ScTaFeSi2 (C2/m)

ScTaFeSi2 was built from ScHfFeSi2 (C2/m) by replacing Hf by Ta.

Method
Our DFT code relaxed the cell in r2SCAN, with our DFT code's soft PAW datasets, plane waves to 500 eV, Gaussian smearing of 0.1 eV. A copy was also relaxed with the hybrid HSE06 (our DFT code) and PBEsol (our DFT code).

Computing times, on virtual CPUs of a shared AMD EPYC server
Method | k-points | One run
r2SCAN (our DFT code) | 8×8×4 | 74 s on 1 CPU
r2SCAN (VASP) | 8×8×4 | not given
PBEsol (our DFT code) | 8×8×4 | 46 s on 1 CPU
LAK (VASP) | 8×8×4 | not given
HSE06 (our DFT code) | 8×8×4 | 60 s on 6 CPUs
One run is the wall time to compute the 10-atom cell from scratch, at fixed geometry with those k-points, plus any analysis of its bands, orbitals and charges, which differs between methods.

The properties listed below are for a state with no moment on Fe. HSE06 tends to make a metal's bands too wide and its moments too large, so a GGA is often nearer to measurement. The density of states is a broadened average over interpolated bands, and can be 20% or more from the value at the Fermi level itself.

Structure
data_ScTaFeSi2
_symmetry_space_group_name_H-M 'C2/m'
_symmetry_Int_Tables_number 12
_cell_length_a 9.782
_cell_length_b 3.769
_cell_length_c 9.184
_cell_angle_alpha 90
_cell_angle_beta 117.69
_cell_angle_gamma 90
loop_
_atom_site_label
_atom_site_fract_x
_atom_site_fract_y
_atom_site_fract_z
Si1 0.3578 0 0.4273
Si2 0.4889 0 0.1297
Sc1 0.1916 0 0.108
Fe1 0.2795 0 0.6222
Ta1 0.0038 0 0.3339

Properties
Property | Method and value
Formation energy (eV/atom) | r2SCAN gives −0.573, HSE06 gives −0.435, PBEsol gives −0.725
Volume per atom (Å³) | r2SCAN gives 14.99, HSE06 gives 14.89, PBEsol gives 14.79
Bulk modulus (GPa) | r2SCAN gives 169, HSE06 gives 172, PBEsol gives 170
Density of states at E_F (states/eV per atom) | r2SCAN gives 0.65, HSE06 gives 0.46, PBEsol gives 0.71
Shear modulus (GPa) | r2SCAN gives 98, HSE06 gives 100, PBEsol gives 96
Debye temperature from elasticity (K) | r2SCAN gives 487, HSE06 gives 490, PBEsol gives 480

It has no band gap in r2SCAN, and the states at the Fermi level are mainly Fe d, Sc d and Ta d. It has none in HSE06 either.

Stability
At 0 K, PBEsol finds no imaginary vibration at the zone centre.